Relaxed structures: Co2Pd

One point defect at a time was put into Co2Pd: Co vacancy (next to 6 Co and 6 Pd); Pd vacancy; Co-on-Pd antisite. The perfect cell has 36 atoms. Its lattice was held, and the atoms relaxed.

Co2Pd (P-62m), spin-polarized, relaxed in r2SCAN:
{"group": "P-62m", "cell": {"a": 4.536, "c": 4.156}, "sites": [["Co", "1a", 0, 0, 0], ["Co", "3g", 0, 0.3205, 0.5], ["Pd", "2c", "1/3", "2/3", 0]]}

Co2Pd (P-62m), spin-polarized, relaxed in r2SCAN+rVV10:
{"group": "P-62m", "cell": {"a": 4.517, "c": 4.142}, "sites": [["Co", "1a", 0, 0, 0], ["Co", "3g", 0, 0.3211, 0.5], ["Pd", "2c", "1/3", "2/3", 0]]}

A neutral Co vacancy (next to 6 Co and 6 Pd) in Co2Pd (P-62m), 36-atom cell, spin-polarized, relaxed in r2SCAN:
{"group": "P-6m2", "cell": {"a": 7.857, "c": 8.312}, "sites": [["Co", "1b", 0, 0, 0.5], ["Co", "1c", "1/3", "2/3", 0], ["Co", "1d", "1/3", "2/3", 0.5], ["Co", "1e", "2/3", "1/3", 0], ["Co", "1f", "2/3", "1/3", 0.5], ["Co", "6n", 0.2086, 0.1043, 0.2486], ["Co", "6n", 0.2265, 0.4531, 0.2491], ["Co", "6n", 0.5604, 0.1208, 0.2495], ["Pd", "6l", 0.3316, 0.0007, 0], ["Pd", "6m", 0.3334, 0.0005, 0.5]]}

A neutral Co vacancy (next to 6 Co and 6 Pd) in Co2Pd (P-62m), 36-atom cell, spin-polarized, relaxed in PBEsol:
{"group": "P-6m2", "cell": {"a": 7.773, "c": 8.241}, "sites": [["Co", "1b", 0, 0, 0.5], ["Co", "1c", "1/3", "2/3", 0], ["Co", "1d", "1/3", "2/3", 0.5], ["Co", "1e", "2/3", "1/3", 0], ["Co", "1f", "2/3", "1/3", 0.5], ["Co", "6n", 0.2099, 0.1049, 0.2496], ["Co", "6n", 0.2266, 0.4532, 0.2491], ["Co", "6n", 0.56, 0.12, 0.2494], ["Pd", "6l", 0.3314, 0.0002, 0], ["Pd", "6m", 0.3332, 0.0002, 0.5]]}

A neutral Pd vacancy in Co2Pd (P-62m), 36-atom cell, spin-polarized, relaxed in r2SCAN:
{"group": "P-6", "cell": {"a": 7.857, "c": 8.312}, "sites": [["Co", "3j", 0.343, 0.3422, 0], ["Co", "3k", 0.001, 0.6659, 0.5], ["Co", "6l", 0.2136, 0.7738, 0.25], ["Co", "6l", 0.2214, 0.1237, 0.2464], ["Co", "6l", 0.5508, 0.445, 0.2482], ["Pd", "1b", 0, 0, 0.5], ["Pd", "1c", "1/3", "2/3", 0], ["Pd", "1d", "1/3", "2/3", 0.5], ["Pd", "1e", "2/3", "1/3", 0], ["Pd", "1f", "2/3", "1/3", 0.5], ["Pd", "3j", 0.001, 0.3116, 0], ["Pd", "3k", 0.3319, 0.0009, 0.5]]}

A neutral Pd vacancy in Co2Pd (P-62m), 36-atom cell, spin-polarized, relaxed in PBEsol:
{"group": "P-6", "cell": {"a": 7.773, "c": 8.241}, "sites": [["Co", "3j", 0.34, 0.0007, 0], ["Co", "3k", 0.3346, 0.0002, 0.5], ["Co", "6l", 0.2137, 0.44, 0.2497], ["Co", "6l", 0.2189, 0.0968, 0.2467], ["Co", "6l", 0.5499, 0.1044, 0.2481], ["Pd", "1b", 0, 0, 0.5], ["Pd", "1c", "1/3", "2/3", 0], ["Pd", "1d", "1/3", "2/3", 0.5], ["Pd", "1e", "2/3", "1/3", 0], ["Pd", "1f", "2/3", "1/3", 0.5], ["Pd", "3j", 0.0013, 0.6882, 0], ["Pd", "3k", 0.3316, 0.3305, 0.5]]}

A neutral Co-on-Pd antisite in Co2Pd (P-62m), 36-atom cell, spin-polarized, relaxed in r2SCAN:
{"group": "P-6", "cell": {"a": 7.857, "c": 8.312}, "sites": [["Co", "1a", 0, 0, 0], ["Co", "3j", 0.3293, 0.3279, 0], ["Co", "3k", 0.3348, 0.3322, 0.5], ["Co", "6l", 0.207, 0.7693, 0.2501], ["Co", "6l", 0.216, 0.1158, 0.2452], ["Co", "6l", 0.5489, 0.4436, 0.2491], ["Pd", "1b", 0, 0, 0.5], ["Pd", "1c", "1/3", "2/3", 0], ["Pd", "1d", "1/3", "2/3", 0.5], ["Pd", "1e", "2/3", "1/3", 0], ["Pd", "1f", "2/3", "1/3", 0.5], ["Pd", "3j", 0.002, 0.329, 0], ["Pd", "3k", 0.0004, 0.3321, 0.5]]}

A neutral Co-on-Pd antisite in Co2Pd (P-62m), 36-atom cell, spin-polarized, relaxed in PBEsol:
{"group": "P-6", "cell": {"a": 7.773, "c": 8.241}, "sites": [["Co", "1a", 0, 0, 0], ["Co", "3j", 0.001, 0.3299, 0], ["Co", "3k", 0.0002, 0.3332, 0.5], ["Co", "6l", 0.213, 0.4397, 0.2501], ["Co", "6l", 0.219, 0.1018, 0.2457], ["Co", "6l", 0.5467, 0.1063, 0.249], ["Pd", "1b", 0, 0, 0.5], ["Pd", "1c", "1/3", "2/3", 0], ["Pd", "1d", "1/3", "2/3", 0.5], ["Pd", "1e", "2/3", "1/3", 0], ["Pd", "1f", "2/3", "1/3", 0.5], ["Pd", "3j", 0.0003, 0.6726, 0], ["Pd", "3k", 0.333, 0.3321, 0.5]]}

A neutral Co-on-Pd antisite in Co2Pd (P-62m), 36-atom cell, spin-polarized, relaxed in r2SCAN+rVV10:
{"group": "P-6", "cell": {"a": 7.824, "c": 8.285}, "sites": [["Co", "1a", 0, 0, 0], ["Co", "3j", 0.3293, 0.3283, 0], ["Co", "3k", 0.3346, 0.3324, 0.5], ["Co", "6l", 0.2083, 0.7701, 0.2501], ["Co", "6l", 0.2166, 0.1158, 0.2454], ["Co", "6l", 0.5492, 0.4435, 0.2491], ["Pd", "1b", 0, 0, 0.5], ["Pd", "1c", "1/3", "2/3", 0], ["Pd", "1d", "1/3", "2/3", 0.5], ["Pd", "1e", "2/3", "1/3", 0], ["Pd", "1f", "2/3", "1/3", 0.5], ["Pd", "3j", 0.0018, 0.3289, 0], ["Pd", "3k", 0.0002, 0.3321, 0.5]]}
